Crystal record: CaMgTa2N4 (I-4m2)

CaMgTa2N4 was built from SrMgTa2N4 (I-4m2; itself made from MgZrN2 by substitution) by replacing Sr by Ca.

Method
Structure relaxed by PBE in the program Quantum ESPRESSO. Relaxed separately: the machine-learned potential PET-OMat-S.

Computing times, on virtual CPUs of a shared server
Method | k-points | One run
PBE (Quantum ESPRESSO) | 12×12×12 | 4.2 min on 8 CPUs
PET-OMat-S | n/a | under 1 s on 1 CPU
One run is the wall time to compute the 8-atom cell from scratch, at fixed geometry with those k-points, plus any analysis of its bands, orbitals and charges, which differs between methods.

The density of states is a broadened average over interpolated bands, and can be 20% or more from the value at the Fermi level itself.

Structure
The crystal is tetragonal (I-4m2). Its primitive cell in extended XYZ format, in Å:
8
Lattice="-2.22 2.22 4.5345 2.22 -2.22 4.5345 2.22 2.22 -4.5345" pbc="T T T"
N 0 2.22 0.047
N 0 0 2.177
N 0 2.22 4.488
N 0 0 6.892
Mg 2.22 0 2.267
Ca 0 0 4.534
Ta 0 2.22 2.267
Ta 0 0 0

Stability
At 0 K, PET-OMat-S finds it unstable, with imaginary vibration in a supercell of 64 atoms (down to 51i cm⁻¹).

Properties
Formation energy (eV/atom): PBE gives −1.040, PET-OMat-S gives −1.073
Volume per atom (Å³): PBE gives 11.17, PET-OMat-S gives 11.20
Bulk modulus (GPa): PET-OMat-S gives 216
Density of states at E_F (states/eV per atom): PBE gives 0.28

It has no band gap in PBE, and the states at the Fermi level are mainly Ta d and N p.